Sr3ZnBi2O9 (P-3m1)

Sr3ZnBi2O9 was built from Ba3MnBi2O9 (P-3m1) by replacing Ba by Sr, then replacing Mn by Zn.

How was it computed?
Our DFT code relaxed the cell in r2SCAN, with our DFT code's soft PAW datasets, plane waves to 500 eV, Gaussian smearing of 0.1 eV. That geometry also served for HLE17 (VASP). A copy was also relaxed with PBEsol (our DFT code) and the machine-learned potential SevenNet-0.

Computing times, on virtual CPUs of a shared AMD EPYC server
Method | k-points | One run
r2SCAN (our DFT code) | 6×6×4 | 47 s on 1 CPU
r2SCAN (VASP) | 6×6×4 | not given
PBEsol (our DFT code) | 6×6×4 | 27 s on 1 CPU
r2SCAN (our DFT code, second run) | 6×6×4 | 49 s on 2 CPUs
HLE17 (VASP) | 6×6×4 | not given
HSE06 (our DFT code) | 6×6×4 | 43 s on 6 CPUs
SevenNet-0 | n/a | under 1 s on 1 CPU
One run is the wall time to compute the 15-atom cell from scratch, at fixed geometry with those k-points, plus any analysis of its bands, orbitals and charges, which differs between methods.

A machine-learned potential finds that this structure, once disturbed, distorts and gains at least 60 meV per atom. HLE17 is the meta-GGA TPSS with its exchange raised by a quarter and its correlation halved, for band gaps. The density of states is a broadened average over interpolated bands, and can be 20% or more from the value at the Fermi level itself.

What does the calculation predict?
Formation energy (eV/atom): r2SCAN gives −1.931, PBEsol gives −1.796
Volume per atom (Å³): r2SCAN gives 14.02, PBEsol gives 13.97, SevenNet-0 gives 14.77
Density of states within 0.4 eV of E_F (states/eV per atom): r2SCAN gives 0.21, PBEsol gives 0.30, HLE17 gives 0.41
Highest phonon at Γ (cm⁻¹): PBEsol gives 678, SevenNet-0 gives 667

It has no band gap in r2SCAN, and the states at the Fermi level are mainly O p.

What is known of its stability?
At 0 K, PBEsol finds it unstable, with imaginary vibration at the zone centre (down to 174i cm⁻¹).

Where are the atoms?
The crystal is trigonal, P-3m1 (No. 164), with a = 5.818 Å, c = 7.172 Å. Its sites are O 3e (0, 1/2, 0), 6i (0.3293, 0.1646, 0.334); Zn 1b (0, 0, 1/2); Sr 1a (0, 0, 0), 2d (1/3, 2/3, 0.350); Bi 2d (2/3, 1/3, 0.178).